Relaxed structures: In3Al3As4Sb2

In In3Al3As4Sb2, a fraction x of the In atoms was replaced by Ga. Every composition used one cell of 12 atoms with 3 of these sites, and the atoms and the lattice relaxed.

In3Al3As4Sb2 (Cm), relaxed in HISS+SOC:
{"group": "Cm", "cell": {"a": 15.768, "b": 4.234, "c": 10.157, "beta": 105.79}, "sites": [["Al", "2a", 0.2187, 0, 0.4466], ["Al", "2a", 0.2756, 0, 0.0513], ["Al", "2a", 0.4491, 0.5, 0.3788], ["As", "2a", 0.0732, 0, 0.2729], ["As", "2a", 0.1885, 0.5, 0.9931], ["As", "2a", 0.2341, 0.5, 0.5821], ["As", "2a", 0.3963, 0, 0.9385], ["In", "2a", 0.0572, 0.5, 0.1126], ["In", "2a", 0.121, 0.5, 0.7279], ["In", "2a", 0.3811, 0.5, 0.7807], ["Sb", "2a", 0.0112, 0, 0.6462], ["Sb", "2a", 0.346, 0, 0.3173]]}

In2GaAl3As4Sb2 (Cm), relaxed in r2SCAN:
{"group": "Cm", "cell": {"a": 15.648, "b": 4.211, "c": 10.125, "beta": 105.86}, "sites": [["Al", "2a", 0.2175, 0, 0.4443], ["Al", "2a", 0.2739, 0, 0.0539], ["Al", "2a", 0.4516, 0.5, 0.3728], ["As", "2a", 0.0731, 0, 0.2576], ["As", "2a", 0.1834, 0.5, 0.0003], ["As", "2a", 0.2333, 0.5, 0.5818], ["As", "2a", 0.401, 0, 0.9482], ["Ga", "2a", 0.0565, 0.5, 0.1121], ["In", "2a", 0.121, 0.5, 0.7323], ["In", "2a", 0.3829, 0.5, 0.784], ["Sb", "2a", 0.0106, 0, 0.6419], ["Sb", "2a", 0.3473, 0, 0.3187]]}

In2GaAl3As4Sb2 (Cm), relaxed in PBEsol:
{"group": "Cm", "cell": {"a": 15.602, "b": 4.202, "c": 10.09, "beta": 105.83}, "sites": [["Al", "2a", 0.2171, 0, 0.445], ["Al", "2a", 0.2739, 0, 0.054], ["Al", "2a", 0.4519, 0.5, 0.3718], ["As", "2a", 0.0735, 0, 0.2564], ["As", "2a", 0.1835, 0.5, 0.0006], ["As", "2a", 0.2332, 0.5, 0.5826], ["As", "2a", 0.4013, 0, 0.948], ["Ga", "2a", 0.0565, 0.5, 0.1117], ["In", "2a", 0.1209, 0.5, 0.733], ["In", "2a", 0.3829, 0.5, 0.784], ["Sb", "2a", 0.0104, 0, 0.6414], ["Sb", "2a", 0.3472, 0, 0.3196]]}

In2GaAl3As4Sb2 (Cm), relaxed in HISS+SOC:
{"group": "Cm", "cell": {"a": 15.571, "b": 4.185, "c": 10.066, "beta": 105.82}, "sites": [["Al", "2a", 0.2176, 0, 0.4448], ["Al", "2a", 0.2739, 0, 0.0535], ["Al", "2a", 0.4514, 0.5, 0.373], ["As", "2a", 0.0731, 0, 0.2576], ["As", "2a", 0.1829, 0.5, 0.9991], ["As", "2a", 0.2337, 0.5, 0.5836], ["As", "2a", 0.4014, 0, 0.9476], ["Ga", "2a", 0.0566, 0.5, 0.1122], ["In", "2a", 0.1206, 0.5, 0.7317], ["In", "2a", 0.3832, 0.5, 0.7843], ["Sb", "2a", 0.0106, 0, 0.6423], ["Sb", "2a", 0.3471, 0, 0.3184]]}

InGa2Al3As4Sb2 (Cm), relaxed in PBEsol:
{"group": "Cm", "cell": {"a": 15.454, "b": 4.16, "c": 9.925, "beta": 105.89}, "sites": [["Al", "2a", 0.2149, 0, 0.4498], ["Al", "2a", 0.2724, 0, 0.0508], ["Al", "2a", 0.453, 0.5, 0.3746], ["As", "2a", 0.0737, 0, 0.2546], ["As", "2a", 0.1808, 0.5, 0.9865], ["As", "2a", 0.2281, 0.5, 0.5913], ["As", "2a", 0.4019, 0, 0.9477], ["Ga", "2a", 0.0575, 0.5, 0.1079], ["Ga", "2a", 0.1194, 0.5, 0.7314], ["In", "2a", 0.3844, 0.5, 0.782], ["Sb", "2a", 0.0201, 0, 0.6491], ["Sb", "2a", 0.3458, 0, 0.3224]]}

Ga3Al3As4Sb2 (Cm), relaxed in r2SCAN:
{"group": "Cm", "cell": {"a": 15.329, "b": 4.118, "c": 9.841, "beta": 105.96}, "sites": [["Al", "2a", 0.2174, 0, 0.4532], ["Al", "2a", 0.2739, 0, 0.045], ["Al", "2a", 0.4526, 0.5, 0.3785], ["As", "2a", 0.0731, 0, 0.2574], ["As", "2a", 0.1813, 0.5, 0.987], ["As", "2a", 0.2343, 0.5, 0.6013], ["As", "2a", 0.4007, 0, 0.9315], ["Ga", "2a", 0.0562, 0.5, 0.106], ["Ga", "2a", 0.1183, 0.5, 0.732], ["Ga", "2a", 0.3842, 0.5, 0.782], ["Sb", "2a", 0.0148, 0, 0.6555], ["Sb", "2a", 0.3452, 0, 0.3186]]}

Ga3Al3As4Sb2 (Cm), relaxed in PBEsol:
{"group": "Cm", "cell": {"a": 15.29, "b": 4.111, "c": 9.821, "beta": 105.92}, "sites": [["Al", "2a", 0.2168, 0, 0.4536], ["Al", "2a", 0.2742, 0, 0.0454], ["Al", "2a", 0.4528, 0.5, 0.3781], ["As", "2a", 0.0734, 0, 0.2563], ["As", "2a", 0.1814, 0.5, 0.9874], ["As", "2a", 0.2342, 0.5, 0.6017], ["As", "2a", 0.401, 0, 0.9311], ["Ga", "2a", 0.0561, 0.5, 0.1057], ["Ga", "2a", 0.1183, 0.5, 0.7325], ["Ga", "2a", 0.3841, 0.5, 0.7819], ["Sb", "2a", 0.0147, 0, 0.655], ["Sb", "2a", 0.3451, 0, 0.3193]]}

Ga3Al3As4Sb2 (Cm), relaxed in HISS+SOC:
{"group": "Cm", "cell": {"a": 15.258, "b": 4.095, "c": 9.798, "beta": 105.91}, "sites": [["Al", "2a", 0.2175, 0, 0.4532], ["Al", "2a", 0.2739, 0, 0.0449], ["Al", "2a", 0.4524, 0.5, 0.3787], ["As", "2a", 0.0731, 0, 0.2573], ["As", "2a", 0.1809, 0.5, 0.9866], ["As", "2a", 0.2346, 0.5, 0.6019], ["As", "2a", 0.4011, 0, 0.9315], ["Ga", "2a", 0.0561, 0.5, 0.1063], ["Ga", "2a", 0.1182, 0.5, 0.7317], ["Ga", "2a", 0.3843, 0.5, 0.7822], ["Sb", "2a", 0.0148, 0, 0.6554], ["Sb", "2a", 0.3452, 0, 0.3183]]}
